Relaxed structures: NaBr

Hydrostatic pressure was applied to NaBr. The atoms and the lattice relaxed at each pressure.

NaBr (Fm-3m), at 2 GPa, relaxed in PBE (Quantum ESPRESSO):
{"group": "Fm-3m", "cell": {"a": 5.874}, "sites": [["Br", "4b", 0, 0, 0.5], ["Na", "4a", 0, 0, 0]]}

NaBr (Fm-3m), at 4 GPa, relaxed in PBE (Quantum ESPRESSO):
{"group": "Fm-3m", "cell": {"a": 5.754}, "sites": [["Br", "4b", 0, 0, 0.5], ["Na", "4a", 0, 0, 0]]}

NaBr (Fm-3m), at 6 GPa, relaxed in PBE (Quantum ESPRESSO):
{"group": "Fm-3m", "cell": {"a": 5.66}, "sites": [["Br", "4b", 0, 0, 0.5], ["Na", "4a", 0, 0, 0]]}

NaBr (Fm-3m), at 8 GPa, relaxed in PBE (Quantum ESPRESSO):
{"group": "Fm-3m", "cell": {"a": 5.582}, "sites": [["Br", "4b", 0, 0, 0.5], ["Na", "4a", 0, 0, 0]]}
